Li6PdV2F18 (C2)

The starting structure is that of Na2PdF6 (P321), with the Pd on one of its sites replaced by V, and Na replaced by Li.

VASP relaxed the atoms and the lattice in PBE+U, with PBE PAW potentials (Li_sv, F, V_pv, Pd), a 520 eV cutoff, Gaussian smearing of 0.05 eV, U = 3.25 eV on V d and 3×3×5 k-points along the computed cell's own vectors. r2SCAN was run once at that geometry, with no U, from the same starting spins. The spins are collinear and spin–orbit coupling is left out, so no moment has an orbital part. An atom's moment is the part within a sphere round it, so the atoms' moments needn't add up to the cell's. In a test, such moments on V to Ni lay typically 0.2 to 0.4 μB from measured ordered moments. In a test, a search of spin orders like the one below ended with antiparallel spins for three in four known antiferromagnets, and with parallel ones for seven in eight ferromagnets.

Computing times, on virtual CPUs of a shared Intel Xeon server
Method | k-points | Work | Runs | Total CPU time
PBE+U (VASP) | 3×3×5 | 1 cell of 27 atoms, relaxed | 23 | 33 h
r2SCAN (VASP) | 3×3×5 | 1 cell of 27 atoms, fixed geometry | 1 | 15 h
A total includes any relaxation, mostly from another method's geometry, and further runs for band edges, spin states, other properties or references, whose cells and meshes can differ.

The PBE+U formation energy is against the pure elements, each relaxed by the same method but with no U on V. It includes the fitted corrections of Wang et al. (2021) that the Materials Project uses: −0.462 eV for each F and −1.700 eV for each V. In a test on known compounds, such values lay typically 0.05 eV per atom from measured enthalpies, and over 0.18 in one case of ten. It doesn't show whether the crystal is stable against other compounds.

The crystal is monoclinic (C2). Its 27-atom cell in fractional coordinates:
a, b, c = 8.801, 8.629, 4.723 Å; α, β, γ = 90.31°, 90°, 120.66°
Li 0.2826 0.9995 0.4986
Li 0.993 0.3035 0.4865
Li 0.689 0.6954 0.5106
Li 0.6418 0.9995 0.9986
Li 0.0249 0.6432 0.9688
Li 0.3812 0.3558 0.0284
F 0.4512 0.2231 0.3005
F 0.7613 0.2179 0.2922
F 0.2299 0.4674 0.7018
F 0.762 0.5315 0.2953
F 0.2276 0.7758 0.6967
F 0.5428 0.781 0.705
F 0.1114 0.2124 0.2368
F 0.7821 0.8922 0.2168
F 0.2159 0.1187 0.7827
F 0.0967 0.8803 0.2144
F 0.8985 0.7865 0.7603
F 0.8893 0.1067 0.7803
F 0.1258 0.5522 0.2502
F 0.4482 0.5692 0.2656
F 0.5583 0.1301 0.7463
F 0.4276 0.8688 0.2509
F 0.5731 0.4468 0.747
F 0.8785 0.4297 0.7315
V 0.3345 0.6681 0.4786
V 0.6658 0.3308 0.5186
Pd 0.9983 0.9995 0.9986

Spin moments in μB, in the same order of atoms:
PBE+U: 0.00 0.00 0.00 0.00 0.00 0.00 0.01 0.00 −0.02 −0.02 0.01 0.00 0.00 0.00 0.00 0.00 0.00 0.00 0.01 0.01 −0.02 −0.02 0.01 0.01 0.98 0.98 0.00
r2SCAN: 0.00 0.00 0.00 0.00 0.00 0.00 0.01 0.01 −0.03 −0.03 0.01 0.01 0.00 0.00 0.00 0.00 0.00 0.00 0.02 0.01 −0.03 −0.03 0.02 0.01 0.96 0.96 0.00

Property | Method and value
Net spin moment of the 27-atom cell | PBE+U gives 2.00 μB, r2SCAN gives 2.00 μB
Formation energy | PBE+U gives −2.910 eV/atom
Volume | PBE+U gives 11.43 Å³ per atom

In PBE+U the state given has parallel spins, and a gap at the computed k-points. Its spins started with sizes of 3 μB on V. The crystal was first relaxed from a start with parallel spins, and one other pattern of signs was then tried at that geometry. The first state was taken further. The other had antiparallel spins that cancel, and lay 14 meV per atom of V above it. An order that wasn't tried may lie lower. While the symmetry was kept, the lowest of these states had partly filled d levels and no gap. So it was relaxed again with no symmetry, which lets the d orbitals fill otherwise. That lowered it by 54 meV per atom, and gave the structure and values here. The orders weren't compared again. Any distortions of under 0.02 Å were then averaged out. The crystal started in the space group P321 and ended in C2. That change may belong to this one state at 0 K, and need not be seen in a sample.